Computed properties of FeCoSi4 (Imma)

FeCoSi4 was derived from FeNiSi4 (R-3m; itself made from CoSi2 by substitution) by replacing Ni by Co, then rearranging the Fe and Co atoms into a pattern of space group Imma.

Structure relaxed by PBE in a DFT program. Relaxed separately: the machine-learned potential MACE-MPA-0 and r2SCAN.

Computing times, on virtual CPUs of a shared Intel Xeon (Granite Rapids) server
Method | k-points | One run
PBE | 5×5×5 | 2.9 min on 1 CPU
r2SCAN | 5×5×5 | 4.1 min on 1 CPU
MACE-MPA-0 | n/a | under 1 s on 1 CPU
One run is the wall time to compute the 24-atom cell from scratch, at fixed geometry with those k-points, plus any analysis of its bands, orbitals and charges, which differs between methods.

The density of states is a broadened average over interpolated bands, and can be 20% or more from the value at the Fermi level itself. PBE: This metal's shear constants change too much with the k-mesh or smearing to give. The properties listed below are for a state with no moment on Co or Fe. The k-mesh alone can make changes of about 3% in the density of states, so its trend here is hardly resolved.

Orthorhombic, Imma (No. 74), with a = 7.599 Å, b = 10.755 Å, c = 7.595 Å
Si 8h (0, 0.1250, 0.250), 16j (0.250, 0.6248, 0.000), 8h (0, 0.6252, 0.250)
Fe 4c (1/4, 1/4, 1/4), 4a (0, 0, 0)
Co 4b (0, 0, 1/2), 4d (1/4, 1/4, 3/4)

At 0 K, MACE-MPA-0 finds no imaginary vibration at the zone centre. In PBE another ordering, of space group R-3m, lies 2 meV/atom lower.

Property | PBE | MACE-MPA-0 | r2SCAN
Formation energy (eV/atom) | −0.364 | −0.395 | −0.242
Volume per atom (Å³) | 12.93 | 13.00 | 12.62
Bulk modulus (GPa) | 177 | 165 | n/a
Density of states within 0.4 eV of E_F (states/eV per atom) | 0.59 | n/a | 0.54

It has no band gap in PBE.